Relaxed structures: Sn2Ge5Si5

One point defect at a time was put into Sn2Ge5Si5: Ge vacancy (site 3 of 5); H interstitial. The perfect cell has 24 atoms. Its lattice was held, and the atoms relaxed.

A neutral Ge vacancy (site 3 of 5) in Sn2Ge5Si5 (Pm), 24-atom cell, relaxed in PBEsol (GPAW):
23
Lattice="7.0006 4.0562 -0.0044 -7.0006 4.0562 0.0044 -0.0062 -4.0562 9.9232" pbc="T T T"
Si 3.471 2.028 2.153
Si -0.049 0.011 2.403
Si -3.47 2.028 2.403
Si -0.049 4.046 2.403
Si 4.626 4.02 3.048
Si -2.374 4.092 3.053
Ge 1.155 6.084 3.128
Ge 1.174 2.028 3.15
Sn -2.36 -0.016 5.698
Sn -2.36 4.072 5.698
Sn -5.811 2.028 5.785
Sn 1.207 2.028 5.889
Si -1.178 -2.028 6.741
Si -1.215 2.028 6.778
Si -4.634 0.044 6.9
Si 2.367 -0.044 6.895
Ge -1.179 -2.028 9.155
Ge -1.358 2.028 9.219
Ge 2.472 -0.216 9.337
Ge -4.529 0.216 9.341
Ge 0.016 0.017 9.903
Ge 3.467 2.028 9.913
Ge 0.016 4.039 9.903

A neutral H interstitial in Sn2Ge5Si5 (Pm), 24-atom cell, relaxed in PBEsol (GPAW):
25
Lattice="7.0006 4.0562 -0.0044 -7.0006 4.0562 0.0044 -0.0062 -4.0562 9.9232" pbc="T T T"
Ge 3.511 2.028 0.039
Si -0.058 -0.043 2.309
Si -0.058 4.099 2.309
Si -3.47 2.028 2.373
Si 3.58 2.028 2.409
Ge 1.158 2.028 2.759
Si -2.329 4.045 3.075
Si 4.671 4.068 3.071
Ge 1.165 6.084 3.073
H 1.087 2.028 4.42
Sn -2.31 -0.025 5.664
Sn -5.859 2.028 5.714
Sn -2.31 4.081 5.664
Sn 1.176 2.028 6.31
Si -1.175 -2.028 6.696
Si 2.404 -0.099 6.745
Si -4.597 0.099 6.749
Si -1.282 2.028 6.706
Ge -1.175 -2.028 9.088
Ge -4.651 0.026 9.142
Ge 2.349 -0.026 9.138
Ge -1.214 2.028 9.079
Ge -0.018 0.014 9.836
Ge -0.018 4.042 9.836
Ge 3.498 2.028 9.887
